Relaxed structures: CuNbO3

Superlattices of CuNbO3 and CuTaO3 were built with (0001) interfaces. Each has n planes of Nb and then n of Ta, and n was varied. Each stands free: its atoms and lattice relaxed, so the two kinds of layer share one in-plane lattice. The two pure crystals are given unstrained, in the same structure.

Cu2TaNbO6 (R-3), 1 + 1 superlattice, relaxed in LDA (VASP):
{"group": "R-3", "cell": {"a": 5.114, "c": 14.159}, "sites": [["Cu", "6c", 0, 0, 0.2496], ["Nb", "3b", 0, 0, 0.5], ["O", "18f", 0.0002, 0.378, 0.2502], ["Ta", "3a", 0, 0, 0]]}

CuTaO3 (R-3c), relaxed in LDA (VASP):
{"group": "R-3c", "cell": {"a": 5.124, "c": 14.135}, "sites": [["Cu", "6a", 0, 0, 0.25], ["O", "18e", 0, 0.3788, 0.75], ["Ta", "6b", 0, 0, 0]]}
